CoCu2Al2 (Imm2)

CoCu2Al2 was built from CoNi2Al2 (Imm2; itself made from Al by substitution) by replacing Ni by Cu.

How was it computed?
We optimised the atoms and lattice with plane-wave PBE in Quantum ESPRESSO, keeping the symmetry. For comparison we relaxed it with the machine-learned potential MACE-MPA-0 and PBEsol (VASP).

Computing times, on virtual CPUs of a shared server
Method | k-points | One run
PBE (Quantum ESPRESSO) | 15×15×15 | 88 s on 16 CPUs
PBEsol (VASP) | 15×15×15 | not given
r2SCAN (VASP) | 15×15×15 | not given
MACE-MPA-0 | n/a | under 1 s on 1 CPU
One run is the wall time to compute the 5-atom cell from scratch, at fixed geometry with those k-points, plus any analysis of its bands, orbitals and charges, which differs between methods.

The density of states is a broadened average over interpolated bands, and can be 20% or more from the value at the Fermi level itself. The properties listed below are for a state with no moment on Co.

Where are the atoms?
{"space_group": "Imm2 (No. 44)", "abc_angstrom": [2.797, 3.454, 13.159], "angles": [90, 90, 90], "sites": [["Al", "2a", 0, 0, 0.0163], ["Al", "2a", 0, 0, 0.3946], ["Co", "2a", 0, 0, 0.591], ["Cu", "2a", 0, 0, 0.2013], ["Cu", "2a", 0, 0, 0.7968]]}

What is known of its stability?
At 0 K, MACE-MPA-0 finds no imaginary vibration in a supercell of 20 atoms.

What does the calculation predict?
Method | Formation energy (eV/atom) | Volume per atom (Å³) | Bulk modulus (GPa) | Density of states at E_F (states/eV per atom)
PBE | −0.135 | 12.71 | n/a | 0.45
MACE-MPA-0 | −0.140 | 12.67 | 123 | n/a
PBEsol | −0.152 | 12.31 | n/a | 0.44

It has no band gap in PBE. The force field EAM disagrees on the volume per atom, giving 13.71 Å³.